Relaxed structures: CdInAlO4

Biaxial strain was applied to CdInAlO4 in the (001) plane. Positive strain is tensile. The atoms and the rest of the lattice relaxed, so that the only stress is the imposed one.

CdInAlO4 (Imma), -2.4% biaxial strain in the (001) plane, relaxed in PBE (VASP):
{"group": "Imma", "cell": {"a": 5.949, "b": 6.279, "c": 9.234}, "sites": [["Al", "4d", 0.25, 0.25, 0.75], ["Cd", "4e", 0, 0.25, 0.3698], ["In", "4a", 0, 0, 0], ["O", "8h", 0, 0.0445, 0.7593], ["O", "8i", 0.2415, 0.25, 0.9619]]}

CdInAlO4 (Imma), -1.2% biaxial strain in the (001) plane, relaxed in PBE (VASP):
{"group": "Imma", "cell": {"a": 6.022, "b": 6.356, "c": 9.105}, "sites": [["Al", "4d", 0.25, 0.25, 0.75], ["Cd", "4e", 0, 0.25, 0.1303], ["In", "4b", 0, 0, 0.5], ["O", "8h", 0, 0.0465, 0.7427], ["O", "8i", 0.2382, 0.25, 0.5362]]}

CdInAlO4 (Imma), +1.2% biaxial strain in the (001) plane, relaxed in PBE (VASP):
{"group": "Imma", "cell": {"a": 6.168, "b": 6.511, "c": 8.849}, "sites": [["Al", "4d", 0.25, 0.25, 0.75], ["Cd", "4e", 0, 0.25, 0.3701], ["In", "4a", 0, 0, 0], ["O", "8h", 0, 0.05, 0.7531], ["O", "8i", 0.2319, 0.25, 0.9676]]}

CdInAlO4 (Imma), +2.4% biaxial strain in the (001) plane, relaxed in PBE (VASP):
{"group": "Imma", "cell": {"a": 6.241, "b": 6.588, "c": 8.723}, "sites": [["Al", "4d", 0.25, 0.25, 0.75], ["Cd", "4e", 0, 0.25, 0.3708], ["In", "4a", 0, 0, 0], ["O", "8h", 0, 0.0515, 0.751], ["O", "8i", 0.2288, 0.25, 0.9695]]}

CdInAlO4 (Imma), +2.4% biaxial strain in the (001) plane, other dimensions held, relaxed in PBE (VASP):
{"group": "Imma", "cell": {"a": 6.241, "b": 6.588, "c": 8.977}, "sites": [["Al", "4d", 0.25, 0.25, 0.75], ["Cd", "4e", 0, 0.25, 0.3726], ["In", "4a", 0, 0, 0], ["O", "8h", 0, 0.0499, 0.7541], ["O", "8i", 0.2307, 0.25, 0.9667]]}
